Relaxed structures: Hf2MoAu

In Hf2MoAu, every Mo atom was replaced by V, Mn or W. Each began in the structure of Hf2MoAu, and the atoms and the lattice relaxed within its symmetry.

Hf2MoAu (P4/mmm), relaxed in LDA (VASP):
{"group": "P4/mmm", "cell": {"a": 3.333, "c": 6.401}, "sites": [["Au", "1d", 0.5, 0.5, 0.5], ["Hf", "2g", 0, 0, 0.2362], ["Mo", "1c", 0.5, 0.5, 0]]}

Hf2MoAu (P4/mmm), relaxed in vdW-DF3-opt2 (Quantum ESPRESSO):
{"group": "P4/mmm", "cell": {"a": 3.368, "c": 6.503}, "sites": [["Au", "1d", 0.5, 0.5, 0.5], ["Hf", "2g", 0, 0, 0.2352], ["Mo", "1c", 0.5, 0.5, 0]]}

Hf2MoAu (P4/mmm), relaxed in TPSS (VASP):
{"group": "P4/mmm", "cell": {"a": 3.379, "c": 6.51}, "sites": [["Au", "1d", 0.5, 0.5, 0.5], ["Hf", "2g", 0, 0, 0.2359], ["Mo", "1c", 0.5, 0.5, 0]]}

Hf2MoAu (P4/mmm), relaxed in HSE12s (our DFT code):
{"group": "P4/mmm", "cell": {"a": 3.388, "c": 6.58}, "sites": [["Au", "1d", 0.5, 0.5, 0.5], ["Hf", "2g", 0, 0, 0.2318], ["Mo", "1c", 0.5, 0.5, 0]]}

Hf2VAu (P4/mmm), relaxed in TPSS (VASP):
{"group": "P4/mmm", "cell": {"a": 3.278, "c": 6.79}, "sites": [["Au", "1d", 0.5, 0.5, 0.5], ["Hf", "2g", 0, 0, 0.2331], ["V", "1c", 0.5, 0.5, 0]]}

Hf2VAu (P4/mmm), relaxed in HSE12s (our DFT code):
{"group": "P4/mmm", "cell": {"a": 3.273, "c": 6.968}, "sites": [["Au", "1d", 0.5, 0.5, 0.5], ["Hf", "2g", 0, 0, 0.2319], ["V", "1c", 0.5, 0.5, 0]]}

Hf2VAu (P4/mmm), relaxed in HSE06 (our DFT code):
{"group": "P4/mmm", "cell": {"a": 3.27, "c": 6.944}, "sites": [["Au", "1d", 0.5, 0.5, 0.5], ["Hf", "2g", 0, 0, 0.2311], ["V", "1c", 0.5, 0.5, 0]]}

Hf2MnAu (P4/mmm), relaxed in PBEsol (our DFT code):
{"group": "P4/mmm", "cell": {"a": 3.134, "c": 6.951}, "sites": [["Au", "1d", 0.5, 0.5, 0.5], ["Hf", "2g", 0, 0, 0.2192], ["Mn", "1c", 0.5, 0.5, 0]]}

Hf2MnAu (P4/mmm), relaxed in TPSS (VASP):
{"group": "P4/mmm", "cell": {"a": 3.163, "c": 6.924}, "sites": [["Au", "1d", 0.5, 0.5, 0.5], ["Hf", "2g", 0, 0, 0.2197], ["Mn", "1c", 0.5, 0.5, 0]]}

Hf2MnAu (P4/mmm), relaxed in HSE12s (our DFT code):
{"group": "P4/mmm", "cell": {"a": 3.311, "c": 6.488}, "sites": [["Au", "1d", 0.5, 0.5, 0.5], ["Hf", "2g", 0, 0, 0.2293], ["Mn", "1c", 0.5, 0.5, 0]]}

Hf2MnAu (P4/mmm), relaxed in HSE06 (our DFT code):
{"group": "P4/mmm", "cell": {"a": 3.236, "c": 6.745}, "sites": [["Au", "1d", 0.5, 0.5, 0.5], ["Hf", "2g", 0, 0, 0.2233], ["Mn", "1c", 0.5, 0.5, 0]]}

Hf2WAu (P4/mmm), relaxed in PBEsol (our DFT code):
{"group": "P4/mmm", "cell": {"a": 3.356, "c": 6.53}, "sites": [["Au", "1d", 0.5, 0.5, 0.5], ["Hf", "2g", 0, 0, 0.2377], ["W", "1c", 0.5, 0.5, 0]]}

Hf2WAu (P4/mmm), relaxed in LDA (VASP):
{"group": "P4/mmm", "cell": {"a": 3.332, "c": 6.452}, "sites": [["Au", "1d", 0.5, 0.5, 0.5], ["Hf", "2g", 0, 0, 0.2378], ["W", "1c", 0.5, 0.5, 0]]}

Hf2WAu (P4/mmm), relaxed in vdW-DF3-opt2 (Quantum ESPRESSO):
{"group": "P4/mmm", "cell": {"a": 3.364, "c": 6.56}, "sites": [["Au", "1d", 0.5, 0.5, 0.5], ["Hf", "2g", 0, 0, 0.2369], ["W", "1c", 0.5, 0.5, 0]]}

Hf2WAu (P4/mmm), relaxed in TPSS (VASP):
{"group": "P4/mmm", "cell": {"a": 3.368, "c": 6.57}, "sites": [["Au", "1d", 0.5, 0.5, 0.5], ["Hf", "2g", 0, 0, 0.237], ["W", "1c", 0.5, 0.5, 0]]}

Hf2WAu (P4/mmm), relaxed in HSE12s (our DFT code):
{"group": "P4/mmm", "cell": {"a": 3.38, "c": 6.662}, "sites": [["Au", "1d", 0.5, 0.5, 0.5], ["Hf", "2g", 0, 0, 0.2334], ["W", "1c", 0.5, 0.5, 0]]}

Hf2WAu (P4/mmm), relaxed in HSE06 (our DFT code):
{"group": "P4/mmm", "cell": {"a": 3.378, "c": 6.659}, "sites": [["Au", "1d", 0.5, 0.5, 0.5], ["Hf", "2g", 0, 0, 0.2335], ["W", "1c", 0.5, 0.5, 0]]}

Hf2MnAu (P4/mmm), held on the lattice of Hf2MoAu, relaxed in r2SCAN (our DFT code):
{"group": "P4/mmm", "cell": {"a": 3.388, "c": 6.524}, "sites": [["Au", "1d", 0.5, 0.5, 0.5], ["Hf", "2g", 0, 0, 0.2302], ["Mn", "1c", 0.5, 0.5, 0]]}

Hf2MnAu (P4/mmm), held on the lattice of Hf2MoAu, relaxed in PBEsol (our DFT code):
{"group": "P4/mmm", "cell": {"a": 3.361, "c": 6.47}, "sites": [["Au", "1d", 0.5, 0.5, 0.5], ["Hf", "2g", 0, 0, 0.2302], ["Mn", "1c", 0.5, 0.5, 0]]}

Hf2MnAu (P4/mmm), held on the lattice of Hf2MoAu, relaxed in TPSS (VASP):
{"group": "P4/mmm", "cell": {"a": 3.379, "c": 6.51}, "sites": [["Au", "1d", 0.5, 0.5, 0.5], ["Hf", "2g", 0, 0, 0.2295], ["Mn", "1c", 0.5, 0.5, 0]]}

Hf2MnAu (P4/mmm), held on the lattice of Hf2MoAu, relaxed in HSE12s (our DFT code):
{"group": "P4/mmm", "cell": {"a": 3.388, "c": 6.58}, "sites": [["Au", "1d", 0.5, 0.5, 0.5], ["Hf", "2g", 0, 0, 0.2297], ["Mn", "1c", 0.5, 0.5, 0]]}

Hf2MnAu (P4/mmm), held on the lattice of Hf2MoAu, relaxed in HSE06 (our DFT code):
{"group": "P4/mmm", "cell": {"a": 3.386, "c": 6.575}, "sites": [["Au", "1d", 0.5, 0.5, 0.5], ["Hf", "2g", 0, 0, 0.2293], ["Mn", "1c", 0.5, 0.5, 0]]}
